Relaxed structures: BaSrTi2O6

One point defect at a time was put into BaSrTi2O6: O vacancy (site 3 of 3); Ti vacancy. The perfect cell has 30 atoms. Its lattice was held, and the atoms relaxed.

A neutral O vacancy (site 3 of 3) in BaSrTi2O6 (Imm2), 30-atom cell, spin-polarized, relaxed in PBE (VASP):
{"group": "Imm2", "cell": {"a": 7.924, "b": 17.081, "c": 5.732}, "sites": [["Ba", "2a", 0, 0, 0.4993], ["Ba", "4d", 0, 0.3321, 0.498], ["O", "2b", 0, 0.5, 0.5215], ["O", "4d", 0, 0.1678, 0.5127], ["O", "4d", 0, 0.3386, 0.0079], ["O", "8e", 0.2382, 0.0811, 0.7687], ["O", "8e", 0.2418, 0.0828, 0.2566], ["O", "8e", 0.2498, 0.2483, 0.258], ["Sr", "2b", 0, 0.5, 0.9876], ["Sr", "4d", 0, 0.1727, 0.9924], ["Ti", "4c", 0.239, 0.5, 0.4937], ["Ti", "8e", 0.2472, 0.1663, 0.4892]]}

A neutral Ti vacancy in BaSrTi2O6 (Imm2), 30-atom cell, spin-polarized, relaxed in PBE (VASP):
29
Lattice="0 0 -5.7321 0 7.924 0 8.5405 -3.962 -2.8661" pbc="T T T"
O 7.001 -1.968 -7.131
O 7.202 1.982 -7.116
Ti 8.494 -1.978 -5.698
O 2.847 -0.111 -5.726
O 8.487 0.022 -5.713
Sr 0.178 0.083 -5.72
Sr 5.515 0.083 -5.72
Ti 8.527 1.978 -5.712
Ba 0.1 3.905 -5.705
Ba 5.593 3.905 -5.705
O 8.471 3.943 -5.689
Ti 2.847 5.939 -5.699
O 2.847 4.083 -5.619
O 4.27 -1.945 -4.26
O 7.233 1.994 -4.265
O 1.424 5.979 -4.26
O 7.032 -1.98 -4.25
O 1.211 1.935 -4.187
O 4.482 1.935 -4.187
Ti 5.707 -1.984 -2.846
O 5.763 -0.019 -2.823
Ba 2.847 0.112 -2.845
Ti 5.741 1.984 -2.832
Sr 2.847 3.796 -2.836
O 5.747 3.984 -2.847
O 1.257 1.986 -1.534
O 4.437 1.986 -1.534
O 1.445 5.932 -1.425
O 4.249 5.932 -1.425
